Relaxed structures: SrBi2S6

A uniaxial stress strained SrBi2S6 along [1-100]. Positive strain is tensile. The atoms and the rest of the lattice relaxed, so that the only stress is the imposed one.

SrBi2S6 (P-31m), relaxed in r2SCAN+SOC (our DFT code):
{"group": "P-31m", "cell": {"a": 6.677, "c": 6.567}, "sites": [["Bi", "2d", "1/3", "2/3", 0.5], ["S", "6k", 0, 0.376, 0.2604], ["Sr", "1a", 0, 0, 0]]}

SrBi2S6 (P-31m), relaxed in mBEEF (VASP):
{"group": "P-31m", "cell": {"a": 6.689, "c": 6.643}, "sites": [["Bi", "2d", "1/3", "2/3", 0.5], ["S", "6k", 0, 0.3762, 0.2663], ["Sr", "1a", 0, 0, 0]]}

SrBi2S6 (P-31m), -1% uniaxial strain along [1-100], relaxed in r2SCAN (our DFT code):
{"group": "C2/m", "cell": {"a": 6.72, "b": 11.449, "c": 6.579, "beta": 90.48}, "sites": [["Bi", "4h", 0, 0.3322, 0.5], ["S", "4i", 0.1259, 0.5, 0.7389], ["S", "8j", 0.1903, 0.1872, 0.7392], ["Sr", "2a", 0, 0, 0]]}

SrBi2S6 (P-31m), -1% uniaxial strain along [1-100], relaxed in PBEsol (our DFT code):
{"group": "C2/m", "cell": {"a": 6.701, "b": 11.401, "c": 6.416, "beta": 90.46}, "sites": [["Bi", "4h", 0, 0.3321, 0.5], ["S", "4i", 0.1229, 0.5, 0.7483], ["S", "8j", 0.1938, 0.1903, 0.751], ["Sr", "2a", 0, 0, 0]]}

SrBi2S6 (P-31m), -1% uniaxial strain along [1-100], relaxed in r2SCAN+SOC (our DFT code):
{"group": "C2/m", "cell": {"a": 6.72, "b": 11.449, "c": 6.578, "beta": 90.49}, "sites": [["Bi", "4h", 0, 0.3322, 0.5], ["S", "4i", 0.1256, 0.5, 0.7392], ["S", "8j", 0.1905, 0.1873, 0.7394], ["Sr", "2a", 0, 0, 0]]}

SrBi2S6 (P-31m), -1% uniaxial strain along [1-100], relaxed in mBEEF (VASP):
{"group": "C2/m", "cell": {"a": 6.729, "b": 11.47, "c": 6.655, "beta": 90.43}, "sites": [["Bi", "4h", 0, 0.3322, 0.5], ["S", "4i", 0.1249, 0.5, 0.7334], ["S", "8j", 0.1901, 0.1875, 0.7334], ["Sr", "2a", 0, 0, 0]]}

SrBi2S6 (P-31m), -1% uniaxial strain along [1-100], relaxed in HSE06 (our DFT code):
{"group": "C2/m", "cell": {"a": 6.688, "b": 11.395, "c": 6.596, "beta": 90.53}, "sites": [["Bi", "4h", 0, 0.3322, 0.5], ["S", "4i", 0.1246, 0.5, 0.7348], ["S", "8j", 0.1902, 0.1873, 0.7344], ["Sr", "2a", 0, 0, 0]]}

SrBi2S6 (P-31m), +1% uniaxial strain along [1-100], relaxed in r2SCAN (our DFT code):
{"group": "C2/m", "cell": {"a": 6.632, "b": 11.68, "c": 6.556, "beta": 90.51}, "sites": [["Bi", "4h", 0, 0.3344, 0.5], ["S", "4i", 0.1226, 0.5, 0.2601], ["S", "8j", 0.1851, 0.1884, 0.2605], ["Sr", "2a", 0, 0, 0]]}

SrBi2S6 (P-31m), +1% uniaxial strain along [1-100], relaxed in PBEsol (our DFT code):
{"group": "C2/m", "cell": {"a": 6.594, "b": 11.632, "c": 6.397, "beta": 90.58}, "sites": [["Bi", "4h", 0, 0.3346, 0.5], ["S", "4i", 0.1152, 0.5, 0.2475], ["S", "8j", 0.1865, 0.1907, 0.25], ["Sr", "2a", 0, 0, 0]]}

SrBi2S6 (P-31m), +1% uniaxial strain along [1-100], relaxed in r2SCAN+SOC (our DFT code):
{"group": "C2/m", "cell": {"a": 6.631, "b": 11.68, "c": 6.557, "beta": 90.54}, "sites": [["Bi", "4h", 0, 0.3345, 0.5], ["S", "4i", 0.1224, 0.5, 0.26], ["S", "8j", 0.1853, 0.1886, 0.2602], ["Sr", "2a", 0, 0, 0]]}

SrBi2S6 (P-31m), +1% uniaxial strain along [1-100], relaxed in mBEEF (VASP):
{"group": "C2/m", "cell": {"a": 6.649, "b": 11.701, "c": 6.63, "beta": 90.42}, "sites": [["Bi", "4h", 0, 0.3343, 0.5], ["S", "4i", 0.1226, 0.5, 0.2661], ["S", "8j", 0.1861, 0.1887, 0.266], ["Sr", "2a", 0, 0, 0]]}

SrBi2S6 (P-31m), +1% uniaxial strain along [1-100], relaxed in HSE06 (our DFT code):
{"group": "C2/m", "cell": {"a": 6.603, "b": 11.626, "c": 6.572, "beta": 90.55}, "sites": [["Bi", "4h", 0, 0.3345, 0.5], ["S", "4i", 0.1229, 0.5, 0.265], ["S", "8j", 0.1858, 0.1887, 0.265], ["Sr", "2a", 0, 0, 0]]}

SrBi2S6 (P-31m), +2% uniaxial strain along [1-100], relaxed in r2SCAN (our DFT code):
{"group": "C2/m", "cell": {"a": 6.584, "b": 11.796, "c": 6.548, "beta": 91.09}, "sites": [["Bi", "4h", 0, 0.3356, 0.5], ["S", "4i", 0.1207, 0.5, 0.2596], ["S", "8j", 0.182, 0.1889, 0.2605], ["Sr", "2a", 0, 0, 0]]}

SrBi2S6 (P-31m), +2% uniaxial strain along [1-100], relaxed in PBEsol (our DFT code):
{"group": "C2/m", "cell": {"a": 6.534, "b": 11.747, "c": 6.389, "beta": 91.29}, "sites": [["Bi", "4h", 0, 0.336, 0.5], ["S", "4i", 0.1107, 0.5, 0.2451], ["S", "8j", 0.1819, 0.191, 0.2503], ["Sr", "2a", 0, 0, 0]]}

SrBi2S6 (P-31m), +2% uniaxial strain along [1-100], relaxed in r2SCAN+SOC (our DFT code):
{"group": "C2/m", "cell": {"a": 6.584, "b": 11.796, "c": 6.547, "beta": 91.09}, "sites": [["Bi", "4h", 0, 0.3356, 0.5], ["S", "4i", 0.1203, 0.5, 0.2593], ["S", "8j", 0.1823, 0.189, 0.2602], ["Sr", "2a", 0, 0, 0]]}

SrBi2S6 (P-31m), +2% uniaxial strain along [1-100], relaxed in mBEEF (VASP):
{"group": "C2/m", "cell": {"a": 6.605, "b": 11.817, "c": 6.621, "beta": 90.9}, "sites": [["Bi", "4h", 0, 0.3353, 0.5], ["S", "4i", 0.1214, 0.5, 0.2659], ["S", "8j", 0.1839, 0.1892, 0.2658], ["Sr", "2a", 0, 0, 0]]}

SrBi2S6 (P-31m), +2% uniaxial strain along [1-100], relaxed in HSE06 (our DFT code):
{"group": "C2/m", "cell": {"a": 6.55, "b": 11.741, "c": 6.569, "beta": 91.22}, "sites": [["Bi", "4h", 0, 0.3359, 0.5], ["S", "4i", 0.122, 0.5, 0.2653], ["S", "8j", 0.1832, 0.1894, 0.2646], ["Sr", "2a", 0, 0, 0]]}

SrBi2S6 (P-31m), +2% uniaxial strain along [1-100], other dimensions held, relaxed in r2SCAN (our DFT code):
{"group": "C2/m", "cell": {"a": 6.677, "b": 11.796, "c": 6.567, "beta": 90.0}, "sites": [["Bi", "4h", 0, 0.3344, 0.5], ["S", "4i", 0.1216, 0.5, 0.2601], ["S", "8j", 0.1868, 0.1884, 0.2617], ["Sr", "2a", 0, 0, 0]]}

SrBi2S6 (P-31m), +2% uniaxial strain along [1-100], other dimensions held, relaxed in PBEsol (our DFT code):
{"group": "C2/m", "cell": {"a": 6.649, "b": 11.747, "c": 6.408, "beta": 90.0}, "sites": [["Bi", "4h", 0, 0.3344, 0.5], ["S", "4i", 0.1143, 0.5, 0.2478], ["S", "8j", 0.1883, 0.1903, 0.2518], ["Sr", "2a", 0, 0, 0]]}

SrBi2S6 (P-31m), +2% uniaxial strain along [1-100], other dimensions held, relaxed in r2SCAN+SOC (our DFT code):
{"group": "C2/m", "cell": {"a": 6.677, "b": 11.796, "c": 6.568, "beta": 90.0}, "sites": [["Bi", "4h", 0, 0.3343, 0.5], ["S", "4i", 0.1216, 0.5, 0.2602], ["S", "8j", 0.1871, 0.1886, 0.2614], ["Sr", "2a", 0, 0, 0]]}

SrBi2S6 (P-31m), +2% uniaxial strain along [1-100], other dimensions held, relaxed in mBEEF (VASP):
{"group": "C2/m", "cell": {"a": 6.689, "b": 11.817, "c": 6.643, "beta": 90.0}, "sites": [["Bi", "4h", 0, 0.3342, 0.5], ["S", "4i", 0.1222, 0.5, 0.2666], ["S", "8j", 0.1877, 0.1889, 0.2671], ["Sr", "2a", 0, 0, 0]]}

SrBi2S6 (P-31m), +2% uniaxial strain along [1-100], other dimensions held, relaxed in HSE06 (our DFT code):
{"group": "C2/m", "cell": {"a": 6.646, "b": 11.741, "c": 6.583, "beta": 90.0}, "sites": [["Bi", "4h", 0, 0.3344, 0.5], ["S", "4i", 0.1227, 0.5, 0.2658], ["S", "8j", 0.188, 0.189, 0.2659], ["Sr", "2a", 0, 0, 0]]}
